Relaxed structures: TiSe2

Biaxial strain was applied to TiSe2 in the (0001) plane. Positive strain is tensile. The atoms and the rest of the lattice relaxed, so that the only stress is the imposed one.

TiSe2 (P-3m1), +1% biaxial strain in the (0001) plane, relaxed in PBE+D3(BJ) (VASP):
{"group": "P-3m1", "cell": {"a": 3.517, "c": 5.828}, "sites": [["Se", "2d", "1/3", "2/3", 0.2641], ["Ti", "1a", 0, 0, 0]]}

TiSe2 (P-3m1), +2% biaxial strain in the (0001) plane, relaxed in PBE+D3(BJ) (VASP):
{"group": "P-3m1", "cell": {"a": 3.551, "c": 5.801}, "sites": [["Se", "2d", "1/3", "2/3", 0.2629], ["Ti", "1a", 0, 0, 0]]}

TiSe2 (P-3m1), +3% biaxial strain in the (0001) plane, relaxed in PBE+D3(BJ) (VASP):
{"group": "P-3m1", "cell": {"a": 3.586, "c": 5.772}, "sites": [["Se", "2d", "1/3", "2/3", 0.2618], ["Ti", "1a", 0, 0, 0]]}

TiSe2 (P-3m1), +3% biaxial strain in the (0001) plane, other dimensions held, relaxed in PBE+D3(BJ) (VASP):
{"group": "P-3m1", "cell": {"a": 3.586, "c": 5.856}, "sites": [["Se", "2d", "1/3", "2/3", 0.2589], ["Ti", "1a", 0, 0, 0]]}
